Relaxed structures: IrRh3Al12

Shear strain was applied to IrRh3Al12 between [100] and [001]. The strain is the decrease of the right angle between them, in hundredths of a radian. Indices refer to the conventional cell of the ordered crystal (Imm2). On the hexagonal axes of the simpler crystal in which Rh and Ir aren't told apart, [001] is of the type <10-10> and [100] is of the type <11-20>. Only the atoms relaxed in the strained cells.

IrRh3Al12 (Imm2), relaxed in BEEF-vdW (VASP):
{"group": "Imm2", "cell": {"a": 4.289, "b": 15.597, "c": 7.433}, "sites": [["Al", "2a", 0, 0, 0.0019], ["Al", "2b", 0, 0.5, 0.998], ["Al", "4d", 0, 0.0854, 0.6674], ["Al", "4d", 0, 0.1638, 0.3343], ["Al", "4d", 0, 0.2492, 0.0001], ["Al", "4d", 0, 0.3349, 0.3325], ["Al", "4d", 0, 0.4139, 0.6657], ["Ir", "2b", 0, 0.5, 0.3328], ["Rh", "2a", 0, 0, 0.3336], ["Rh", "4d", 0, 0.2496, 0.6668]]}

IrRh3Al12 (Imm2), +1.8% shear strain between [100] and [001], relaxed in r2SCAN (VASP):
{"group": "Cm", "cell": {"a": 8.447, "b": 15.481, "c": 4.257, "beta": 119.23}, "sites": [["Al", "2a", 0.1228, 0.5, 0.9947], ["Al", "2a", 0.127, 0, 0.9982], ["Al", "4b", 0.1251, 0.2505, 0.0036], ["Al", "4b", 0.291, 0.164, 0.6682], ["Al", "4b", 0.2923, 0.3347, 0.6692], ["Al", "4b", 0.4577, 0.4148, 0.3305], ["Al", "4b", 0.459, 0.0858, 0.3323], ["Ir", "2a", 0.2918, 0.5, 0.6602], ["Rh", "2a", 0.2912, 0, 0.659], ["Rh", "4b", 0.4585, 0.2504, 0.3403]]}

IrRh3Al12 (Imm2), +1.8% shear strain between [100] and [001], relaxed in PBEsol (VASP):
{"group": "Cm", "cell": {"a": 8.448, "b": 15.46, "c": 4.255, "beta": 119.21}, "sites": [["Al", "2a", 0.1228, 0.5, 0.9946], ["Al", "2a", 0.1272, 0, 0.9979], ["Al", "4b", 0.125, 0.2507, 0.0038], ["Al", "4b", 0.2906, 0.1637, 0.6681], ["Al", "4b", 0.2924, 0.3349, 0.6696], ["Al", "4b", 0.4577, 0.4145, 0.3301], ["Al", "4b", 0.4593, 0.0862, 0.3324], ["Ir", "2a", 0.2921, 0.5, 0.6601], ["Rh", "2a", 0.2913, 0, 0.6582], ["Rh", "4b", 0.4583, 0.2504, 0.3407]]}

IrRh3Al12 (Imm2), +1.8% shear strain between [100] and [001], relaxed in BEEF-vdW (VASP):
{"group": "Cm", "cell": {"a": 8.514, "b": 15.597, "c": 4.289, "beta": 119.21}, "sites": [["Al", "2a", 0.1231, 0, 0.0025], ["Al", "2a", 0.127, 0.5, 0.0056], ["Al", "4b", 0.125, 0.2508, 0.996], ["Al", "4b", 0.2907, 0.4139, 0.668], ["Al", "4b", 0.2924, 0.0854, 0.6702], ["Al", "4b", 0.4576, 0.1651, 0.3299], ["Al", "4b", 0.4593, 0.3363, 0.3315], ["Ir", "2a", 0.4579, 0, 0.3404], ["Rh", "2a", 0.4587, 0.5, 0.3421], ["Rh", "4b", 0.2917, 0.2496, 0.659]]}

IrRh3Al12 (Imm2), +3.6% shear strain between [100] and [001], relaxed in r2SCAN (VASP):
{"group": "Cm", "cell": {"a": 8.381, "b": 15.481, "c": 4.258, "beta": 118.45}, "sites": [["Al", "2a", 0.1232, 0, 0.0059], ["Al", "2a", 0.1275, 0.5, 0.0085], ["Al", "4b", 0.1247, 0.2504, 0.9928], ["Al", "4b", 0.2909, 0.4141, 0.6693], ["Al", "4b", 0.2922, 0.0853, 0.6717], ["Al", "4b", 0.4578, 0.1652, 0.3289], ["Al", "4b", 0.459, 0.3361, 0.3296], ["Ir", "2a", 0.4586, 0, 0.3467], ["Rh", "2a", 0.4592, 0.5, 0.3486], ["Rh", "4b", 0.2912, 0.2496, 0.6528]]}

IrRh3Al12 (Imm2), +3.6% shear strain between [100] and [001], relaxed in PBEsol (VASP):
{"group": "Cm", "cell": {"a": 8.382, "b": 15.46, "c": 4.255, "beta": 118.43}, "sites": [["Al", "2a", 0.123, 0, 0.0066], ["Al", "2a", 0.1275, 0.5, 0.0089], ["Al", "4b", 0.1248, 0.2506, 0.9923], ["Al", "4b", 0.2907, 0.4137, 0.6692], ["Al", "4b", 0.2922, 0.0856, 0.6723], ["Al", "4b", 0.4577, 0.165, 0.3285], ["Al", "4b", 0.4593, 0.3364, 0.3295], ["Ir", "2a", 0.4583, 0, 0.3471], ["Rh", "2a", 0.4591, 0.5, 0.35], ["Rh", "4b", 0.2914, 0.2496, 0.6519]]}

IrRh3Al12 (Imm2), +3.6% shear strain between [100] and [001], relaxed in BEEF-vdW (VASP):
{"group": "Cm", "cell": {"a": 8.448, "b": 15.597, "c": 4.289, "beta": 118.43}, "sites": [["Al", "2a", 0.1228, 0.5, 0.9909], ["Al", "2a", 0.1267, 0, 0.9934], ["Al", "4b", 0.1252, 0.2507, 0.0077], ["Al", "4b", 0.2907, 0.1636, 0.671], ["Al", "4b", 0.2924, 0.335, 0.6724], ["Al", "4b", 0.4578, 0.4145, 0.3275], ["Al", "4b", 0.4594, 0.0862, 0.3299], ["Ir", "2a", 0.2917, 0.5, 0.6521], ["Rh", "2a", 0.2909, 0, 0.65], ["Rh", "4b", 0.4586, 0.2504, 0.3483]]}

IrRh3Al12 (Imm2), +5.4% shear strain between [100] and [001], relaxed in r2SCAN (VASP):
{"group": "Cm", "cell": {"a": 8.315, "b": 15.481, "c": 4.259, "beta": 117.66}, "sites": [["Al", "2a", 0.1222, 0.5, 0.9881], ["Al", "2a", 0.1264, 0, 0.9902], ["Al", "4b", 0.1256, 0.2504, 0.0107], ["Al", "4b", 0.2911, 0.1638, 0.6725], ["Al", "4b", 0.2921, 0.3349, 0.6729], ["Al", "4b", 0.458, 0.4146, 0.3264], ["Al", "4b", 0.4592, 0.086, 0.3292], ["Ir", "2a", 0.2908, 0.5, 0.6464], ["Rh", "2a", 0.2902, 0, 0.6439], ["Rh", "4b", 0.4593, 0.2504, 0.354]]}

IrRh3Al12 (Imm2), +5.4% shear strain between [100] and [001], relaxed in PBEsol (VASP):
{"group": "Cm", "cell": {"a": 8.316, "b": 15.46, "c": 4.256, "beta": 117.64}, "sites": [["Al", "2a", 0.1221, 0.5, 0.9875], ["Al", "2a", 0.1266, 0, 0.989], ["Al", "4b", 0.1255, 0.2506, 0.0116], ["Al", "4b", 0.2907, 0.1634, 0.6728], ["Al", "4b", 0.2923, 0.3351, 0.6734], ["Al", "4b", 0.4579, 0.4142, 0.3255], ["Al", "4b", 0.4595, 0.0864, 0.3293], ["Ir", "2a", 0.2911, 0.5, 0.6455], ["Rh", "2a", 0.2902, 0, 0.6417], ["Rh", "4b", 0.4591, 0.2504, 0.3556]]}

IrRh3Al12 (Imm2), +5.4% shear strain between [100] and [001], relaxed in BEEF-vdW (VASP):
{"group": "Cm", "cell": {"a": 8.381, "b": 15.597, "c": 4.29, "beta": 117.65}, "sites": [["Al", "2a", 0.1224, 0.5, 0.9872], ["Al", "2a", 0.1263, 0, 0.9892], ["Al", "4b", 0.1255, 0.2507, 0.0115], ["Al", "4b", 0.2908, 0.1635, 0.6735], ["Al", "4b", 0.2923, 0.3352, 0.6746], ["Al", "4b", 0.4579, 0.4143, 0.3253], ["Al", "4b", 0.4594, 0.0863, 0.328], ["Ir", "2a", 0.291, 0.5, 0.6445], ["Rh", "2a", 0.2902, 0, 0.6419], ["Rh", "4b", 0.4591, 0.2504, 0.3557]]}
